Relaxed structures: BiSbI6

In a sheet of BiSbI6, every I atom was replaced by Cl or Br. Each began in the structure of BiSbI6, and the atoms and the in-plane lattice relaxed within its symmetry.

A sheet of BiSbCl6, relaxed in LDA (CP2K):
8
Lattice="6.7387 0 0 -3.3693 5.8358 0 0 0 16.1131" pbc="T T F"
Cl -1.138 2.047 6.525
Cl 2.166 3.827 6.525
Cl -1.028 5.798 6.525
Bi 3.369 1.945 8.057
Sb 0 3.891 8.057
Cl 1.138 2.047 9.588
Cl -2.166 3.827 9.588
Cl 1.028 5.798 9.588

A sheet of BiSbBr6, relaxed in LDA (CP2K):
8
Lattice="6.9698 0 0 -3.4849 6.036 0 0 0 16.2891" pbc="T T F"
Br -1.15 2.065 6.502
Br 2.271 4.007 6.502
Br -1.121 5.999 6.502
Bi 3.485 2.012 8.145
Sb 0 4.024 8.145
Br 1.15 2.065 9.787
Br -2.271 4.007 9.787
Br 1.121 5.999 9.787
